Tetragonal CoNiSi2Ge2 from first principles

This crystal was built from CoNiSi4 (P4/mmm; itself made from CoSi2 by substitution) by making a 1 + 1 superlattice of Si and Ge (001) planes.

How was it computed?
PBE: plane-wave DFT (VASP), gave the structure
PET-OMat-S: machine-learned potential, relaxed for itself
r2SCAN: meta-GGA DFT (VASP), at the PBE geometry

Computing times, on virtual CPUs of a shared server
Method | k-points | One run
PBE (VASP) | 11×11×7 | 2.1 min on 1 CPU
r2SCAN (VASP) | 11×11×7 | 9.4 min on 1 CPU
PET-OMat-S | n/a | under 1 s on 1 CPU
One run is the wall time to compute the 6-atom cell from scratch, at fixed geometry with those k-points, plus any analysis of its bands, orbitals and charges, which differs between methods.

The density of states is a broadened average over interpolated bands, and can be 20% or more from the value at the Fermi level itself. The properties listed below are for a state with no moment on Co or Ni.

Where are the atoms?
The crystal is tetragonal (P4mm). Its primitive cell in extended XYZ format, in Å:
6
Lattice="3.924 0 0 0 3.924 0 0 0 5.5447" pbc="T T T"
Ge 1.962 0 4.179
Ge 0 1.962 4.179
Si 1.962 0 1.363
Si 0 1.962 1.363
Co 0 0 0.113
Ni 1.962 1.962 2.664

What does the calculation predict?
Property | PBE | PET-OMat-S | r2SCAN
Formation energy (eV/atom) | −0.285 | −0.280 | n/a
Volume per atom (Å³) | 14.23 | 14.13 | n/a
Bulk modulus (GPa) | n/a | 132 | n/a
Density of states within 0.4 eV of E_F (states/eV per atom) | 0.26 | n/a | 0.22

It has no band gap in PBE.

What is known of its stability?
At 0 K, PET-OMat-S finds no imaginary vibration in a supercell of 48 atoms.